Crystal record: CsAs4N3O6 (P6/mmm)

This crystal was derived from KAs4N3O6 (P6/mmm) by replacing K by Cs.

How was it computed?
Structure relaxed by r2SCAN+D3(BJ) in the program VASP. Also run on that structure: the hybrid HSE06+D3(BJ) (VASP) and the hybrid DD-r2SCANH (VASP). Relaxed separately: rev-vdW-DF2 (VASP).

Computing times, on virtual CPUs of a shared Intel Xeon server
Method | k-points | One run
r2SCAN+D3(BJ) (VASP) | 6×6×3 | 4.1 min on 1 CPU
rev-vdW-DF2 (VASP) | 6×6×3 | 3.2 min on 1 CPU
r2SCAN+rVV10 (VASP) | 6×6×3 | 3.6 min on 4 CPUs
DD-r2SCANH (VASP) | 3×3×2 | 2.7 min on 8 CPUs
HSE06+D3(BJ) (VASP) | 3×3×2 | 4.6 min on 8 CPUs
HSE06+BSE (VASP) | 7×7×3 | 27 min on 16 CPUs
One run is the wall time to compute the 14-atom cell from scratch, at fixed geometry with those k-points, plus any analysis of its bands, orbitals and charges, which differs between methods. One run of DD-r2SCANH (VASP) leaves out the run for its permittivity. Semilocal runs correct the energies, forces and stresses of HSE06+D3(BJ) (VASP) for a coarse k-mesh, and a single run's time leaves them out. The time of a method with +BSE in its name includes its semilocal bands and screening, but not the run whose gap it borrows.

The DD-r2SCANH k-mesh misses a band edge, which was reached by a step of 0.13 eV along the r2SCAN+D3(BJ) bands. Optical values are for the mean permittivity over polarisations, from direct transitions, broadened by 0.1 eV or more, and lack excitons, local fields and phonons. They have a k-mesh of their own (8×8×4), which can leave them a few per cent off. For HSE06+D3(BJ) and DD-r2SCANH they come from the transitions of r2SCAN+D3(BJ), all moved by the difference between the direct gaps, which can jump by a few tenths of an eV where that gap changes its k-point or its bands. The onset of absorption is not the band gap. In tests on known crystals, it was typically 23% too low in PBEsol and 8% too low in r2SCAN, but 9% too high with the hybrid HSE06. In tests on transparent crystals, the index at 589 nm was typically 11% too high in PBEsol and 6% too high in r2SCAN, and 3 or 4% off with the hybrid HSE06. In tests on known crystals, the index and extinction at 193 nm were typically 0.1 off, and at times 0.6. A method whose gap is too narrow can find absorption in a crystal that is really transparent at that wavelength. DD-r2SCANH is a dielectric-dependent global hybrid on r2SCAN, whose share of exact exchange is 1/ε∞. By the cell's electronic permittivity in PBEsol, 1/ε∞ is 28.3%. The HSE06+D3(BJ) k-mesh is coarse, which can put its gap about 0.05 eV off.

Where are the atoms?
Hexagonal, P6/mmm (No. 191), with a = 5.247 Å, c = 10.056 Å
N 1b (0, 0, 1/2), 2e (0, 0, 0.3823)
O 6i (0, 1/2, 0.1913)
Cs 1a (0, 0, 0)
As 4h (1/3, 2/3, 0.2881)

As has 3 O at 1.80 Å.

What does the calculation predict?
Property | r2SCAN+D3(BJ) | HSE06+D3(BJ) | rev-vdW-DF2 | DD-r2SCANH
Band gap (eV) | 3.29 | 4.06 | 2.56 | 5.36
Formation energy (eV/atom) | −1.053 | n/a | −1.026 | n/a
Volume per atom (Å³) | 17.13 | n/a | 17.57 | n/a
Onset of strong absorption (10 per μm), in eV | 4.19 | 4.94 | 3.69 | 6.11
Reflectance at 589 nm (%) | 11.0 | 9.8 | 13.0 | 8.4
Refractive index at 589 nm | 2.00 | 1.91 | 2.13 | 1.81
Extinction coefficient at 193 nm | 0.77 | 1.01 | 1.47 | 0.67
Harmonic-mean electron mass (m_e) | 0.427 | 0.418 | n/a | n/a
Harmonic-mean hole mass (m_e) | 2.28 | 2.07 | n/a | n/a

In r2SCAN+D3(BJ) the gap is indirect; the valence edge is mainly N p. Excitons were added by the Bethe-Salpeter equation (HSE06+BSE, in VASP), on PBEsol bands moved rigidly to the gap of HSE06+D3(BJ). In tests, such excitons' binding energies lay up to 35% above those of published calculations. The ions are held still. In a polar crystal their screening weakens the real binding, at times severalfold if it is well under 1 eV. The equation's k-mesh and limited bands can put its refractive index 5% off, or 10% near the absorption edge. HSE06's gap is often 1 to 3 eV too narrow in a wide-gap crystal, and about 1 eV in a thin film, which puts the excitons too low by as much, and an index up to 15% too high. In HSE06+BSE, the lowest direct exciton's binding energy is 1.34 eV and the mean refractive index at 589 nm is 1.99. The binding energy counts from the smallest direct gap, and that exciton is dark or weak.

What is known of its stability?
At 0 K, rev-vdW-DF2 finds no imaginary vibration at the zone centre.